Relaxed structures from a DFT study of 3C-SiC (F-43m) with Ge on 0.926% of the Si sites (4.5×10²⁰ cm⁻³); periodic array of neutral dopants, at the undoped r2SCAN lattice

They can include metastable forms, forms that only their symmetry keeps from distorting, and reference structures, such as a clean host or a free molecule. Many lattices were held, and may come from another functional.

A doped cell (108 C, 1 Ge and 107 Si atoms), relaxed in r2SCAN on the undoped crystal's lattice:
216
Lattice="13.07 0 0 0 13.07 0 0 0 13.07" pbc="T T T"
Ge 0 0 0
Si 4.357 0 0
Si 8.713 0 0
Si 2.19 2.19 0.003
Si 6.535 2.179 0
Si 0 4.357 0
Si 4.361 4.361 0
Si 8.709 4.361 0
Si 2.179 6.535 0
Si 6.535 6.535 0
Si 10.891 6.535 0
Si 0 8.713 0
Si 4.361 8.709 0
Si 8.709 8.709 0
Si 6.535 10.891 0
Si 10.88 10.88 0.003
C 1.131 1.131 1.131
C 5.446 1.09 1.09
C 9.803 1.089 1.089
C 3.276 3.276 1.091
C 7.624 3.268 1.09
C 11.981 3.268 1.089
C 1.09 5.446 1.09
C 5.448 5.448 1.09
C 9.802 5.446 1.09
C 3.268 7.624 1.09
C 7.622 7.622 1.09
C 11.98 7.624 1.09
C 1.089 9.803 1.089
C 5.446 9.802 1.09
C 9.794 9.794 1.091
C 11.939 11.939 1.131
C 3.268 11.981 1.089
C 7.624 11.98 1.09
Si 2.19 0.003 2.19
Si 6.535 0 2.179
Si 0.003 2.19 2.19
Si 4.359 2.18 2.18
Si 8.713 2.179 2.179
Si 2.18 4.359 2.18
Si 6.535 4.357 2.179
Si 10.891 4.357 2.179
Si 0 6.535 2.179
Si 4.357 6.535 2.179
Si 8.713 6.535 2.179
Si 2.179 8.713 2.179
Si 6.535 8.713 2.179
Si 10.89 8.711 2.18
Si 4.357 10.891 2.179
Si 8.711 10.89 2.18
Si 13.067 10.88 2.19
Si 10.88 13.067 2.19
C 3.276 1.091 3.276
C 7.624 1.09 3.268
C 11.981 1.089 3.268
C 1.091 3.276 3.276
C 5.447 3.269 3.269
C 9.802 3.268 3.268
C 3.269 5.447 3.269
C 7.624 5.446 3.268
C 11.98 5.446 3.268
C 1.09 7.624 3.268
C 5.446 7.624 3.268
C 9.801 7.623 3.269
C 3.268 9.802 3.268
C 7.623 9.801 3.269
C 11.979 9.794 3.276
C 1.089 11.981 3.268
C 5.446 11.98 3.268
C 9.794 11.979 3.276
Si 0 0 4.357
Si 4.361 0 4.361
Si 8.709 0 4.361
Si 2.18 2.18 4.359
Si 6.535 2.179 4.357
Si 10.891 2.179 4.357
Si 0 4.361 4.361
Si 4.358 4.358 4.358
Si 8.713 4.357 4.357
Si 2.179 6.535 4.357
Si 6.535 6.535 4.357
Si 10.891 6.535 4.357
Si 0 8.709 4.361
Si 4.357 8.713 4.357
Si 8.713 8.713 4.358
Si 2.179 10.891 4.357
Si 6.535 10.891 4.357
Si 10.89 10.89 4.359
C 1.09 1.09 5.446
C 5.448 1.09 5.448
C 9.802 1.09 5.446
C 3.269 3.269 5.447
C 7.624 3.268 5.446
C 11.98 3.268 5.446
C 1.09 5.448 5.448
C 5.446 5.446 5.446
C 9.802 5.446 5.446
C 3.268 7.624 5.446
C 7.624 7.624 5.446
C 11.98 7.622 5.448
C 1.09 9.802 5.446
C 5.446 9.802 5.446
C 9.801 9.801 5.447
C 3.268 11.98 5.446
C 7.622 11.98 5.448
C 11.98 11.98 5.446
Si 2.179 0 6.535
Si 6.535 0 6.535
Si 10.891 0 6.535
Si 0 2.179 6.535
Si 4.357 2.179 6.535
Si 8.713 2.179 6.535
Si 2.179 4.357 6.535
Si 6.535 4.357 6.535
Si 10.891 4.357 6.535
Si 0 6.535 6.535
Si 4.357 6.535 6.535
Si 8.713 6.535 6.535
Si 2.179 8.713 6.535
Si 6.535 8.713 6.535
Si 10.891 8.713 6.535
Si 0 10.891 6.535
Si 4.357 10.891 6.535
Si 8.713 10.891 6.535
C 3.268 1.09 7.624
C 7.622 1.09 7.622
C 11.98 1.09 7.624
C 1.09 3.268 7.624
C 5.446 3.268 7.624
C 9.801 3.269 7.623
C 3.268 5.446 7.624
C 7.624 5.446 7.624
C 11.98 5.448 7.622
C 1.09 7.622 7.622
C 5.446 7.624 7.624
C 9.802 7.624 7.624
C 3.269 9.801 7.623
C 7.624 9.802 7.624
C 11.98 9.802 7.624
C 1.09 11.98 7.624
C 5.448 11.98 7.622
C 9.802 11.98 7.624
Si 0 0 8.713
Si 4.361 0 8.709
Si 8.709 0 8.709
Si 2.179 2.179 8.713
Si 6.535 2.179 8.713
Si 10.89 2.18 8.711
Si 0 4.361 8.709
Si 4.357 4.357 8.713
Si 8.713 4.358 8.713
Si 2.179 6.535 8.713
Si 6.535 6.535 8.713
Si 10.891 6.535 8.713
Si 0 8.709 8.709
Si 4.358 8.713 8.713
Si 8.713 8.713 8.713
Si 2.18 10.89 8.711
Si 6.535 10.891 8.713
Si 10.891 10.891 8.713
C 1.089 1.089 9.803
C 5.446 1.09 9.802
C 9.794 1.091 9.794
C 3.268 3.268 9.802
C 7.623 3.269 9.801
C 11.979 3.276 9.794
C 1.09 5.446 9.802
C 5.446 5.446 9.802
C 9.801 5.447 9.801
C 3.269 7.623 9.801
C 7.624 7.624 9.802
C 11.98 7.624 9.802
C 1.091 9.794 9.794
C 5.447 9.801 9.801
C 9.802 9.802 9.802
C 3.276 11.979 9.794
C 7.624 11.98 9.802
C 11.981 11.981 9.803
Si 6.535 0 10.891
Si 10.88 0.003 10.88
Si 4.357 2.179 10.891
Si 8.711 2.18 10.89
Si 13.067 2.19 10.88
Si 2.179 4.357 10.891
Si 6.535 4.357 10.891
Si 10.89 4.359 10.89
Si 0 6.535 10.891
Si 4.357 6.535 10.891
Si 8.713 6.535 10.891
Si 2.18 8.711 10.89
Si 6.535 8.713 10.891
Si 10.891 8.713 10.891
Si 0.003 10.88 10.88
Si 4.359 10.89 10.89
Si 8.713 10.891 10.891
Si 2.19 13.067 10.88
C 11.939 1.131 11.939
C 1.131 11.939 11.939
C 3.268 1.089 11.981
C 7.624 1.09 11.98
C 1.089 3.268 11.981
C 5.446 3.268 11.98
C 9.794 3.276 11.979
C 3.268 5.446 11.98
C 7.622 5.448 11.98
C 11.98 5.446 11.98
C 1.09 7.624 11.98
C 5.448 7.622 11.98
C 9.802 7.624 11.98
C 3.276 9.794 11.979
C 7.624 9.802 11.98
C 11.981 9.803 11.981
C 5.446 11.98 11.98
C 9.803 11.981 11.981
Si 10.88 2.19 13.067
Si 2.19 10.88 13.067
